Relaxed structures: GeHfO4

In GeHfO4, every Ge atom was replaced by Ti or Sn. Each began in the structure of GeHfO4, and the atoms and the lattice relaxed within its symmetry.

SnHfO4 (F-43m), relaxed in PBEsol (VASP):
{"group": "F-43m", "cell": {"a": 8.898}, "sites": [["Hf", "4b", 0, 0, 0.5], ["O", "16e", 0.1247, 0.1247, 0.6247], ["Sn", "4d", 0.25, 0.25, 0.75]]}

TiHfO4 (F-43m), held on the lattice of GeHfO4, relaxed in PBEsol (VASP):
{"group": "F-43m", "cell": {"a": 8.453}, "sites": [["Hf", "4b", 0, 0, 0.5], ["O", "16e", 0.1293, 0.1293, 0.6293], ["Ti", "4d", 0.25, 0.25, 0.75]]}
